Relaxed structures: PdPt23Te12

A second Pd atom was put on Pt sites at different distances from the first, in Pd-doped Pt2Te. All runs used one cell of 36 atoms, in which the atoms and the lattice relaxed.

PdPt23Te12 (Cm), relaxed in r2SCAN:
{"group": "Cm", "cell": {"a": 14.452, "b": 11.493, "c": 10.569, "beta": 127.68}, "sites": [["Pd", "2a", 0.1841, 0.5, 0.0198], ["Pt", "2a", 0.0172, 0, 0.3883], ["Pt", "2a", 0.0181, 0, 0.8893], ["Pt", "2a", 0.1827, 0.5, 0.5204], ["Pt", "2a", 0.317, 0, 0.9801], ["Pt", "2a", 0.3175, 0, 0.4811], ["Pt", "2a", 0.4807, 0.5, 0.1094], ["Pt", "2a", 0.482, 0.5, 0.6105], ["Pt", "4b", 0.0179, 0.3327, 0.8896], ["Pt", "4b", 0.0182, 0.3335, 0.3898], ["Pt", "4b", 0.1825, 0.1663, 0.5192], ["Pt", "4b", 0.1826, 0.1668, 0.0197], ["Pt", "4b", 0.3165, 0.3328, 0.979], ["Pt", "4b", 0.3179, 0.3325, 0.4809], ["Pt", "4b", 0.4816, 0.1663, 0.1106], ["Pt", "4b", 0.4826, 0.1661, 0.6116], ["Te", "2a", 0.1378, 0.5, 0.2372], ["Te", "2a", 0.1392, 0.5, 0.7356], ["Te", "2a", 0.3621, 0, 0.2651], ["Te", "2a", 0.3643, 0, 0.7667], ["Te", "4b", 0.1364, 0.1666, 0.2342], ["Te", "4b", 0.1375, 0.1667, 0.7348], ["Te", "4b", 0.3622, 0.3341, 0.7639], ["Te", "4b", 0.363, 0.332, 0.265]]}

PdPt23Te12 (Cm), relaxed in PBEsol:
{"group": "Cm", "cell": {"a": 14.232, "b": 11.465, "c": 10.499, "beta": 127.99}, "sites": [["Pd", "2a", 0.1892, 0.5, 0.0244], ["Pt", "2a", 0.0193, 0, 0.39], ["Pt", "2a", 0.0204, 0, 0.8912], ["Pt", "2a", 0.1873, 0.5, 0.5235], ["Pt", "2a", 0.313, 0, 0.9767], ["Pt", "2a", 0.3134, 0, 0.4776], ["Pt", "2a", 0.4772, 0.5, 0.1066], ["Pt", "2a", 0.4785, 0.5, 0.6078], ["Pt", "4b", 0.0212, 0.3335, 0.3922], ["Pt", "4b", 0.0213, 0.333, 0.8924], ["Pt", "4b", 0.1866, 0.1659, 0.5226], ["Pt", "4b", 0.1868, 0.1662, 0.0231], ["Pt", "4b", 0.3119, 0.3324, 0.9754], ["Pt", "4b", 0.3132, 0.3322, 0.4771], ["Pt", "4b", 0.4792, 0.1664, 0.1086], ["Pt", "4b", 0.48, 0.1661, 0.6095], ["Te", "2a", 0.1381, 0.5, 0.2347], ["Te", "2a", 0.1396, 0.5, 0.7355], ["Te", "2a", 0.3625, 0, 0.2666], ["Te", "2a", 0.3644, 0, 0.7681], ["Te", "4b", 0.1364, 0.1662, 0.2329], ["Te", "4b", 0.1372, 0.1663, 0.7331], ["Te", "4b", 0.3622, 0.3334, 0.7655], ["Te", "4b", 0.3626, 0.3317, 0.2662]]}

PdPt11Te6 (P1), close pair, relaxed in r2SCAN:
36
Lattice="-4.9422 -5.7471 -5.2707 -4.9418 5.7481 -5.2722 6.6203 -5.7467 -5.156" pbc="T T T"
Pt -3.251 -5.745 -14.352
Pd -0.197 -5.773 -12.161
Pt -0.184 -1.888 -12.146
Pt -4.094 -1.916 -11.825
Te -2.344 -3.814 -11.488
Te -5.852 -3.833 -9.485
Te -5.87 0.006 -9.493
Te -0.06 -9.579 -9.419
Te -0.072 -5.741 -9.408
Te -0.053 -1.917 -9.425
Pt 1.678 -7.659 -9.079
Pt -4.106 -5.748 -9.14
Pt 1.68 -3.833 -9.082
Pt -4.117 -1.91 -9.138
Pt -2.268 -7.676 -8.769
Pt -2.269 -3.82 -8.761
Pt -8.032 -1.923 -8.826
Pt -2.267 0.004 -8.765
Pt -1.008 -5.759 -6.924
Pt 4.783 -3.83 -6.875
Pt -1.007 -1.896 -6.934
Pt -0.994 1.911 -6.939
Pt 0.84 -3.833 -6.562
Pt -4.934 -1.924 -6.61
Pt 0.862 0.004 -6.558
Pd -4.961 1.923 -6.621
Te -3.182 -3.84 -6.279
Te -3.207 0.001 -6.277
Te -3.181 3.84 -6.283
Te 2.595 -5.746 -6.209
Te 2.588 -1.932 -6.217
Te -0.909 -1.92 -4.208
Pt 0.823 -3.837 -3.876
Pt -3.083 -3.825 -3.553
Pt -3.1 0.003 -3.551
Pt 0.007 0.001 -1.343

PdPt11Te6 (P1), close pair, relaxed in PBEsol:
36
Lattice="-4.8278 -5.7373 -5.2263 -4.8309 5.7385 -5.2245 6.4977 -5.7405 -5.1374" pbc="T T T"
Pt -3.114 -5.738 -14.243
Pd -0.22 -5.76 -12.083
Pt -0.197 -1.888 -12.071
Pt -4.017 -1.914 -11.743
Te -2.269 -3.808 -11.389
Te -0.032 -9.57 -9.374
Te -0.045 -5.735 -9.376
Te -5.703 -3.833 -9.425
Te -0.03 -1.913 -9.378
Te -5.735 0.001 -9.425
Pt -3.961 -5.74 -9.063
Pt -3.983 -1.907 -9.062
Pt 1.696 -7.649 -9.018
Pt 1.697 -3.828 -9.023
Pt -2.147 -7.668 -8.697
Pt -2.149 -3.812 -8.688
Pt -7.793 -1.921 -8.741
Pt -2.153 0.002 -8.694
Pt -1.022 -5.752 -6.894
Pt -1.019 -1.893 -6.893
Pt -1.006 1.903 -6.896
Pt 4.656 -3.834 -6.849
Pt -4.857 -1.916 -6.561
Pd -4.883 1.917 -6.574
Pt 0.8 -3.829 -6.528
Pt 0.832 0.001 -6.52
Te 2.55 -5.733 -6.161
Te -3.106 -3.824 -6.213
Te 2.548 -1.936 -6.166
Te -3.138 0.01 -6.214
Te -3.113 3.817 -6.216
Te -0.877 -1.913 -4.195
Pt 0.845 -3.834 -3.847
Pt -2.957 -3.814 -3.512
Pt -2.98 0.004 -3.517
Pt -0.015 -0.001 -1.337

PdPt11Te6 (Cm), middle pair, relaxed in r2SCAN:
{"group": "Cm", "cell": {"a": 14.451, "b": 11.5, "c": 10.563, "beta": 127.74}, "sites": [["Pd", "2a", 0.185, 0.5, 0.0207], ["Pd", "2a", 0.4785, 0.5, 0.108], ["Pt", "2a", 0.017, 0, 0.389], ["Pt", "2a", 0.0186, 0, 0.89], ["Pt", "2a", 0.1831, 0.5, 0.5203], ["Pt", "2a", 0.3171, 0, 0.98], ["Pt", "2a", 0.3176, 0, 0.4813], ["Pt", "2a", 0.4811, 0.5, 0.6103], ["Pt", "4b", 0.0183, 0.3328, 0.8899], ["Pt", "4b", 0.0185, 0.3335, 0.39], ["Pt", "4b", 0.1825, 0.1659, 0.5199], ["Pt", "4b", 0.1828, 0.1665, 0.0198], ["Pt", "4b", 0.3144, 0.3308, 0.9767], ["Pt", "4b", 0.317, 0.3311, 0.4796], ["Pt", "4b", 0.4815, 0.1664, 0.1104], ["Pt", "4b", 0.4831, 0.1658, 0.6119], ["Te", "2a", 0.1377, 0.5, 0.2369], ["Te", "2a", 0.1403, 0.5, 0.7364], ["Te", "2a", 0.3625, 0, 0.2655], ["Te", "2a", 0.3646, 0, 0.7668], ["Te", "4b", 0.1368, 0.1667, 0.2348], ["Te", "4b", 0.1372, 0.1664, 0.7344], ["Te", "4b", 0.363, 0.3345, 0.7651], ["Te", "4b", 0.3634, 0.3323, 0.2649]]}

PdPt11Te6 (Cm), middle pair, relaxed in PBEsol:
{"group": "Cm", "cell": {"a": 14.234, "b": 11.47, "c": 10.493, "beta": 128.08}, "sites": [["Pd", "2a", 0.1901, 0.5, 0.0251], ["Pd", "2a", 0.4751, 0.5, 0.1054], ["Pt", "2a", 0.0193, 0, 0.3907], ["Pt", "2a", 0.0211, 0, 0.8923], ["Pt", "2a", 0.1875, 0.5, 0.5232], ["Pt", "2a", 0.3132, 0, 0.9768], ["Pt", "2a", 0.3137, 0, 0.4779], ["Pt", "2a", 0.4774, 0.5, 0.6075], ["Pt", "4b", 0.0216, 0.3333, 0.3924], ["Pt", "4b", 0.0218, 0.3329, 0.8927], ["Pt", "4b", 0.1869, 0.1656, 0.5234], ["Pt", "4b", 0.1872, 0.166, 0.0237], ["Pt", "4b", 0.31, 0.3309, 0.9733], ["Pt", "4b", 0.3123, 0.3311, 0.4759], ["Pt", "4b", 0.4791, 0.1666, 0.1084], ["Pt", "4b", 0.4804, 0.166, 0.6097], ["Te", "2a", 0.1379, 0.5, 0.2342], ["Te", "2a", 0.1404, 0.5, 0.7358], ["Te", "2a", 0.3631, 0, 0.2672], ["Te", "2a", 0.3649, 0, 0.7684], ["Te", "4b", 0.1361, 0.1654, 0.2328], ["Te", "4b", 0.137, 0.1657, 0.7327], ["Te", "4b", 0.3628, 0.3321, 0.2661], ["Te", "4b", 0.363, 0.3339, 0.7667]]}

PdPt11Te6 (P1), far pair, relaxed in r2SCAN:
36
Lattice="-4.937 -5.7509 -5.273 -4.9372 5.7512 -5.2732 6.6207 -5.7511 -5.1646" pbc="T T T"
Pt -3.246 -5.754 -14.368
Pd -0.161 -5.739 -12.169
Pt -0.148 -1.916 -12.163
Pt -4.105 -1.914 -11.835
Te -2.356 -3.815 -11.502
Te -5.858 -3.828 -9.484
Te -5.877 -0.005 -9.495
Te -0.057 -9.604 -9.428
Te -0.076 -5.734 -9.412
Te -0.065 -1.916 -9.437
Pt -4.103 -5.741 -9.152
Pt 1.664 -7.666 -9.089
Pt 1.679 -3.835 -9.093
Pt -4.118 -1.91 -9.145
Pd -2.248 -7.677 -8.76
Pt -2.267 -3.82 -8.774
Pt -8.026 -1.924 -8.837
Pt -2.264 -0.003 -8.767
Pt -1.005 -5.741 -6.926
Pt 4.791 -3.849 -6.884
Pt -0.993 -1.913 -6.94
Pt -1.004 1.905 -6.937
Pt 0.849 -3.832 -6.562
Pt -4.931 -1.927 -6.613
Pt 0.86 -0.003 -6.569
Pt -4.917 1.932 -6.617
Te -3.176 -3.84 -6.282
Te -3.206 -0.003 -6.275
Te -3.153 3.842 -6.269
Te 2.59 -5.753 -6.22
Te 2.602 -1.931 -6.244
Te -0.889 -1.916 -4.217
Pt 0.825 -3.848 -3.874
Pt -3.093 -3.823 -3.556
Pt -3.103 -0.006 -3.551
Pt 0.022 -0.007 -1.348

PdPt11Te6 (P1), far pair, relaxed in PBEsol:
36
Lattice="-4.8229 -5.7428 -5.2171 -4.8218 5.7433 -5.2187 6.5025 -5.7417 -5.1437" pbc="T T T"
Pt -3.098 -5.744 -14.239
Pd -0.183 -5.73 -12.082
Pt -0.154 -1.907 -12.075
Pt -4.027 -1.911 -11.739
Te -2.273 -3.803 -11.39
Te -0.029 -9.595 -9.369
Te -0.048 -5.725 -9.368
Te -5.705 -3.831 -9.41
Te -0.028 -1.908 -9.376
Te -5.73 0.002 -9.411
Pt -3.949 -5.735 -9.059
Pt -3.981 -1.907 -9.057
Pt 1.68 -7.655 -9.018
Pt 1.702 -3.83 -9.022
Pd -2.119 -7.668 -8.678
Pt -2.144 -3.808 -8.688
Pt -7.788 -1.926 -8.729
Pt -2.147 -0.005 -8.686
Pt -1.017 -5.73 -6.887
Pt 4.664 -3.848 -6.855
Pt -0.997 -1.903 -6.891
Pt -1.012 1.897 -6.89
Pt -4.856 -1.921 -6.557
Pt -4.836 1.924 -6.559
Pt 0.818 -3.825 -6.521
Pt 0.84 0 -6.524
Te 2.548 -5.747 -6.167
Te -3.1 -3.825 -6.206
Te 2.568 -1.93 -6.174
Te -3.129 -0.006 -6.204
Te -3.073 3.829 -6.206
Te -0.854 -1.907 -4.195
Pt 0.855 -3.837 -3.84
Pt -2.971 -3.811 -3.509
Pt -2.985 -0.01 -3.508
Pt -0.002 -0.007 -1.342
